Relaxed structures: W2B

In W2B, one W atom in 16 was replaced by Cr, Zr or Hf. All runs used one cell of 24 atoms, in which the atoms and the lattice relaxed.

Cr substituting for W in W2B (I4/mcm), 1 in 16, relaxed in r2SCAN:
{"group": "Imm2", "cell": {"a": 7.852, "b": 9.452, "c": 7.826}, "sites": [["B", "8e", 0.2462, 0.3835, 0.2516], ["B", "8e", 0.2498, 0.3759, 0.7497], ["Cr", "2b", 0, 0.5, 0.3277], ["W", "2a", 0, 0, 0.3293], ["W", "2a", 0, 0, 0.6697], ["W", "2b", 0, 0.5, 0.6606], ["W", "4c", 0.1685, 0.5, 0.999], ["W", "4c", 0.1694, 0, 0.0013], ["W", "4d", 0, 0.2507, 0.8296], ["W", "4d", 0, 0.2548, 0.1736], ["W", "8e", 0.1695, 0.2506, 0.5001]]}

Cr substituting for W in W2B (I4/mcm), 1 in 16, relaxed in PBEsol:
{"group": "Imm2", "cell": {"a": 7.818, "b": 9.432, "c": 7.794}, "sites": [["B", "8e", 0.246, 0.3838, 0.2517], ["B", "8e", 0.2498, 0.3755, 0.7497], ["Cr", "2b", 0, 0.5, 0.3274], ["W", "2a", 0, 0, 0.3293], ["W", "2a", 0, 0, 0.6695], ["W", "2b", 0, 0.5, 0.6609], ["W", "4c", 0.1684, 0.5, 0.9988], ["W", "4c", 0.1693, 0, 0.0015], ["W", "4d", 0, 0.2505, 0.8296], ["W", "4d", 0, 0.2547, 0.1735], ["W", "8e", 0.1696, 0.2506, 0.5001]]}

Cr substituting for W in W2B (I4/mcm), 1 in 16, relaxed in HSE06:
{"group": "Imm2", "cell": {"a": 7.833, "b": 9.436, "c": 7.803}, "sites": [["B", "8e", 0.2465, 0.3829, 0.2514], ["B", "8e", 0.25, 0.3753, 0.7497], ["Cr", "2b", 0, 0.5, 0.3277], ["W", "2a", 0, 0, 0.3288], ["W", "2a", 0, 0, 0.6705], ["W", "2b", 0, 0.5, 0.6588], ["W", "4c", 0.1691, 0.5, 0.9989], ["W", "4c", 0.1698, 0, 0.0015], ["W", "4d", 0, 0.2511, 0.8295], ["W", "4d", 0, 0.2558, 0.1744], ["W", "8e", 0.1695, 0.2505, 0.5003]]}

Zr substituting for W in W2B (I4/mcm), 1 in 16, relaxed in r2SCAN:
{"group": "Imm2", "cell": {"a": 7.909, "b": 9.582, "c": 7.896}, "sites": [["B", "8e", 0.2459, 0.1351, 0.749], ["B", "8e", 0.2496, 0.1286, 0.2495], ["W", "2a", 0, 0, 0.3297], ["W", "2a", 0, 0, 0.672], ["W", "2b", 0, 0.5, 0.6811], ["W", "4c", 0.1684, 0, 0.0003], ["W", "4c", 0.1726, 0.5, 0.0006], ["W", "4d", 0, 0.2469, 0.1673], ["W", "4d", 0, 0.2505, 0.8296], ["W", "8e", 0.1704, 0.2499, 0.4986], ["Zr", "2b", 0, 0.5, 0.333]]}

Zr substituting for W in W2B (I4/mcm), 1 in 16, relaxed in PBEsol:
{"group": "Imm2", "cell": {"a": 7.873, "b": 9.559, "c": 7.855}, "sites": [["B", "8e", 0.2458, 0.1338, 0.7491], ["B", "8e", 0.2497, 0.128, 0.2494], ["W", "2a", 0, 0, 0.3297], ["W", "2a", 0, 0, 0.6717], ["W", "2b", 0, 0.5, 0.6802], ["W", "4c", 0.1683, 0, 0.0003], ["W", "4c", 0.1723, 0.5, 0.0007], ["W", "4d", 0, 0.2474, 0.1676], ["W", "4d", 0, 0.2505, 0.8296], ["W", "8e", 0.1703, 0.2498, 0.4986], ["Zr", "2b", 0, 0.5, 0.3334]]}

Zr substituting for W in W2B (I4/mcm), 1 in 16, relaxed in HSE06:
{"group": "Imm2", "cell": {"a": 7.89, "b": 9.559, "c": 7.88}, "sites": [["B", "8e", 0.2461, 0.1345, 0.749], ["B", "8e", 0.2496, 0.1284, 0.2496], ["W", "2a", 0, 0, 0.3296], ["W", "2a", 0, 0, 0.6722], ["W", "2b", 0, 0.5, 0.6817], ["W", "4c", 0.1687, 0, 0.0003], ["W", "4c", 0.1726, 0.5, 0.0007], ["W", "4d", 0, 0.2468, 0.1675], ["W", "4d", 0, 0.2505, 0.8292], ["W", "8e", 0.1707, 0.2501, 0.4985], ["Zr", "2b", 0, 0.5, 0.3325]]}

Hf substituting for W in W2B (I4/mcm), 1 in 16, relaxed in r2SCAN:
{"group": "Imm2", "cell": {"a": 7.901, "b": 9.566, "c": 7.893}, "sites": [["B", "8e", 0.2468, 0.1334, 0.749], ["B", "8e", 0.2496, 0.1281, 0.2496], ["Hf", "2b", 0, 0.5, 0.3328], ["W", "2a", 0, 0, 0.3298], ["W", "2a", 0, 0, 0.6715], ["W", "2b", 0, 0.5, 0.6803], ["W", "4c", 0.1687, 0, 0.0004], ["W", "4c", 0.1723, 0.5, 0.001], ["W", "4d", 0, 0.2472, 0.1675], ["W", "4d", 0, 0.2503, 0.8294], ["W", "8e", 0.1703, 0.2503, 0.4985]]}

Hf substituting for W in W2B (I4/mcm), 1 in 16, relaxed in PBEsol:
{"group": "Imm2", "cell": {"a": 7.867, "b": 9.546, "c": 7.855}, "sites": [["B", "8e", 0.2467, 0.1324, 0.7491], ["B", "8e", 0.2496, 0.1276, 0.2495], ["Hf", "2b", 0, 0.5, 0.3331], ["W", "2a", 0, 0, 0.3299], ["W", "2a", 0, 0, 0.6712], ["W", "2b", 0, 0.5, 0.6797], ["W", "4c", 0.1686, 0, 0.0003], ["W", "4c", 0.1721, 0.5, 0.001], ["W", "4d", 0, 0.2476, 0.1677], ["W", "4d", 0, 0.2503, 0.8295], ["W", "8e", 0.1702, 0.2501, 0.4986]]}

Hf substituting for W in W2B (I4/mcm), 1 in 16, relaxed in HSE06:
{"group": "Imm2", "cell": {"a": 7.885, "b": 9.546, "c": 7.88}, "sites": [["B", "8e", 0.2468, 0.1333, 0.749], ["B", "8e", 0.2496, 0.128, 0.2497], ["Hf", "2b", 0, 0.5, 0.3325], ["W", "2a", 0, 0, 0.3297], ["W", "2a", 0, 0, 0.6718], ["W", "2b", 0, 0.5, 0.6812], ["W", "4c", 0.1687, 0, 0.0003], ["W", "4c", 0.1724, 0.5, 0.001], ["W", "4d", 0, 0.2469, 0.1676], ["W", "4d", 0, 0.2504, 0.8291], ["W", "8e", 0.1707, 0.2504, 0.4985]]}

Hf substituting for W in W2B (I4/mcm), 1 in 16, relaxed in HISS:
{"group": "Imm2", "cell": {"a": 7.866, "b": 9.506, "c": 7.864}, "sites": [["B", "8e", 0.247, 0.1335, 0.749], ["B", "8e", 0.2495, 0.1281, 0.2498], ["Hf", "2b", 0, 0.5, 0.3322], ["W", "2a", 0, 0, 0.3299], ["W", "2a", 0, 0, 0.6719], ["W", "2b", 0, 0.5, 0.6812], ["W", "4c", 0.1688, 0, 0.0004], ["W", "4c", 0.1724, 0.5, 0.001], ["W", "4d", 0, 0.2467, 0.1673], ["W", "4d", 0, 0.2504, 0.8291], ["W", "8e", 0.1707, 0.2505, 0.4984]]}
